C9H11NS3 (P1)

C9H11NS3 was derived from C9H11NO3 (P1) by replacing O by S.

We optimised the atoms and lattice with plane-wave HSE06+D3 in VASP. For comparison we relaxed it with r2SCAN+D3(BJ) (our DFT code).

Computing times, on virtual CPUs of a shared AMD EPYC server
Method | k-points | One run
HSE06+D3 (VASP) | 3×3×2 | not given
r2SCAN+D3(BJ) (our DFT code) | 5×4×3 | 94 s on 1 CPU
r2SCAN+rVV10 (VASP) | 5×4×3 | not given
TASK (VASP) | 5×4×3 | not given
HSEsol (VASP) | 3×3×2 | not given
HSE06+BSE (VASP) | 7×5×4 | not given
One run is the wall time to compute the 24-atom cell from scratch, at fixed geometry with those k-points, plus any analysis of its bands, orbitals and charges, which differs between methods. Semilocal runs correct the energies, forces and stresses of HSE06+D3 (VASP) and HSEsol (VASP) for a coarse k-mesh, and a single run's time leaves them out. The time of a method with +BSE in its name includes its semilocal bands and screening, but not the run whose gap it borrows.

An atom moved by 1.4 Å as the cell relaxed, so its bonds may not be those that it was built with. The cell's proportions changed by 47% as it relaxed. The formation energy's elemental references include diamond-cubic C and the S8 molecule. HSE06+D3 (VASP): In tests on layered crystals, this functional mostly had a layer's own lattice within 1%, but put the layers 2 to 3% too far apart. The HSE06+D3 k-mesh is coarse, which can put its gap about 0.05 eV off.

The crystal is triclinic (P1). Its primitive cell in extended XYZ format, in Å:
24
Lattice="-0.9003 -0.8027 4.9652 7.0219 -0.096 -0.4418 -0.2087 8.6266 -3.529" pbc="T T T"
H 0.576 8.234 -1.331
H 5.635 1.91 2.288
H 6.211 2.829 0.9
H 4.727 1.88 0.744
H 3.59 1.291 2.76
H 2.504 -0.377 3.989
H 2.087 0.82 0.144
H 5.617 7.348 -1.316
H 0.891 3.059 -0.133
H 1.126 5.419 -0.809
H 2.873 5.857 1.54
C 5.318 2.492 1.423
C 3.052 3.376 2.728
C 2.86 2.034 3.057
C 2.661 2.425 -1.167
C 1.559 0.163 4.095
C 6.186 7.692 -0.452
C 1.736 3.369 -0.735
C 1.878 4.695 -1.101
C 2.966 5.109 -1.861
N 0.584 -0.427 3.195
S 4.453 3.977 1.887
S 5.466 7.658 1.028
S 3.082 6.807 -2.279

At 0 K, rVV10 in our DFT code finds no imaginary vibration at the zone centre.

Property | Method and value
Band gap (eV) | HSE06+D3 gives 3.88, r2SCAN+D3(BJ) gives 3.03
Formation energy (eV/atom) | r2SCAN+D3(BJ) gives −0.077
Volume per atom (Å³) | HSE06+D3 gives 11.54, r2SCAN+D3(BJ) gives 11.18
Harmonic-mean electron mass (m_e) | HSE06+D3 gives 3.110

In HSE06+D3 the gap is indirect. TASK in the program GPAW has no result, as it didn't converge within the allowed steps. The machine-learned potential MACE-MPA-0+D3(BJ) has no result, as it relaxes the crystal to another structure. Excitons were added by the Bethe-Salpeter equation (HSE06+BSE, in VASP), on PBEsol bands moved rigidly to the gap of HSE06+D3. In tests, such excitons' binding energies lay up to 35% above those of published calculations. The ions are held still. In a polar crystal their screening weakens the real binding, at times severalfold if it is well under 1 eV. HSE06's gap is often 1 to 3 eV too narrow in a wide-gap crystal, and about 1 eV in a thin film, which puts the excitons too low by as much, and an index up to 15% too high. In HSE06+BSE, the lowest direct exciton's binding energy is 2.16 eV and the lowest bright exciton's energy is 2.89 eV. The binding energy counts from the smallest direct gap, and that exciton is dark or weak.